Relaxed structures: La5Zn3

One point defect at a time was put into La5Zn3: Zn interstitial; H interstitial. The perfect cell has 32 atoms. Its lattice was held, and the atoms relaxed.

La5Zn3 (P4/mmm), relaxed in r2SCAN:
{"group": "P4/mmm", "cell": {"a": 3.833, "c": 15.841}, "sites": [["La", "1a", 0, 0, 0], ["La", "2g", 0, 0, 0.2243], ["La", "2h", 0.5, 0.5, 0.389], ["Zn", "1b", 0, 0, 0.5], ["Zn", "2h", 0.5, 0.5, 0.1184]]}

La5Zn3 (P4/mmm), relaxed in PBEsol:
{"group": "P4/mmm", "cell": {"a": 3.758, "c": 15.375}, "sites": [["La", "1a", 0, 0, 0], ["La", "2g", 0, 0, 0.2279], ["La", "2h", 0.5, 0.5, 0.3876], ["Zn", "1b", 0, 0, 0.5], ["Zn", "2h", 0.5, 0.5, 0.12]]}

A neutral Zn interstitial in La5Zn3 (P4/mmm), 32-atom cell, relaxed in r2SCAN:
33
Lattice="0 7.6651 0 -7.6651 0 0 3.8326 3.8326 15.8406" pbc="T T T"
La -0.009 7.64 0.001
Zn -5.472 5.762 1.369
Zn -2.212 5.761 1.369
Zn -5.779 2.009 1.876
Zn -1.905 2.01 1.877
La -0.01 4.347 2.892
La -3.841 7.555 3.305
La -0.009 7.934 3.643
La -3.843 3.781 3.665
Zn -0.006 3.404 5.503
La -5.558 1.615 6.372
La -2.123 1.617 6.372
La -5.757 5.701 6.362
La -1.925 5.7 6.362
Zn -3.842 3.771 8.049
Zn -0.008 3.63 8.079
Zn -0.009 7.579 8.156
Zn -3.84 7.437 8.349
La -1.891 5.595 9.842
La 1.874 5.596 9.843
La -1.945 9.489 9.779
La 1.928 9.488 9.779
La -0.009 7.624 12.227
La -3.842 3.666 12.265
La -0.009 3.696 12.293
La -3.841 7.792 12.366
Zn -2.002 5.683 13.706
Zn 1.984 5.683 13.706
Zn -1.831 9.587 14.16
Zn 1.812 9.586 14.16
La -0.009 4.151 15.693
La -3.842 7.466 15.678
La -0.009 7.514 15.705

A neutral Zn interstitial in La5Zn3 (P4/mmm), 32-atom cell, relaxed in PBEsol:
33
Lattice="0 7.5164 0 -7.5164 0 0 3.7582 3.7582 15.375" pbc="T T T"
La -0.008 7.524 0.037
Zn -5.275 5.65 1.306
Zn -2.258 5.65 1.306
Zn -5.719 2.024 1.899
Zn -1.814 2.024 1.899
La -0.008 4.422 2.805
La -3.767 7.427 3.293
La -3.766 3.744 3.609
La -0.009 7.746 3.579
Zn -0.009 3.222 5.264
La -5.663 5.577 6.103
La -1.871 5.577 6.104
La -5.401 1.561 6.177
La -2.134 1.56 6.178
Zn -0.009 3.529 7.819
Zn -3.767 3.726 7.803
Zn -0.009 7.432 7.874
Zn -3.767 7.233 8.1
La -1.915 9.288 9.503
La 1.897 9.289 9.503
La -1.841 5.472 9.579
La 1.823 5.472 9.579
La -0.009 7.484 11.848
La -3.767 3.529 11.892
La -0.009 3.636 11.859
La -3.767 7.648 11.98
Zn -1.993 5.548 13.286
Zn 1.976 5.548 13.286
Zn -1.735 9.425 13.769
Zn 1.718 9.425 13.768
La -0.008 7.277 15.225
La -3.767 7.38 15.215
La -0.008 4.137 15.281

A neutral H interstitial in La5Zn3 (P4/mmm), 32-atom cell, relaxed in r2SCAN:
{"group": "Imm2", "cell": {"a": 7.665, "b": 7.665, "c": 31.681}, "sites": [["H", "2b", 0, 0.5, 0.4032], ["La", "4c", 0.2446, 0.5, 0.862], ["La", "4c", 0.2471, 0.5, 0.6377], ["La", "4c", 0.2475, 0.5, 0.2493], ["La", "4c", 0.2477, 0.5, 0.3597], ["La", "4c", 0.2497, 0, 0.6378], ["La", "4c", 0.2498, 0, 0.2488], ["La", "4d", 0, 0.2475, 0.5562], ["La", "4d", 0, 0.2497, 0.9459], ["La", "4d", 0, 0.2515, 0.0571], ["La", "4d", 0, 0.2542, 0.4464], ["Zn", "4c", 0.2482, 0, 0.003], ["Zn", "4c", 0.249, 0.5, 0.0013], ["Zn", "4d", 0, 0.2423, 0.3083], ["Zn", "4d", 0, 0.2477, 0.1894], ["Zn", "4d", 0, 0.2482, 0.6912], ["Zn", "4d", 0, 0.2482, 0.8064]]}

A neutral H interstitial in La5Zn3 (P4/mmm), 32-atom cell, relaxed in PBEsol:
{"group": "Imm2", "cell": {"a": 7.516, "b": 7.516, "c": 30.75}, "sites": [["H", "2b", 0, 0.5, 0.4031], ["La", "4c", 0.2457, 0, 0.2487], ["La", "4c", 0.2471, 0, 0.6358], ["La", "4c", 0.2471, 0.5, 0.636], ["La", "4c", 0.2472, 0, 0.861], ["La", "4c", 0.2474, 0.5, 0.8643], ["La", "4c", 0.2477, 0.5, 0.2495], ["La", "4d", 0, 0.2481, 0.5568], ["La", "4d", 0, 0.2491, 0.9446], ["La", "4d", 0, 0.2493, 0.058], ["La", "4d", 0, 0.2507, 0.4459], ["Zn", "4c", 0.2458, 0.5, 0.0018], ["Zn", "4c", 0.2485, 0, 0.0023], ["Zn", "4d", 0, 0.2451, 0.3095], ["Zn", "4d", 0, 0.2496, 0.6911], ["Zn", "4d", 0, 0.2513, 0.1882], ["Zn", "4d", 0, 0.2564, 0.8068]]}
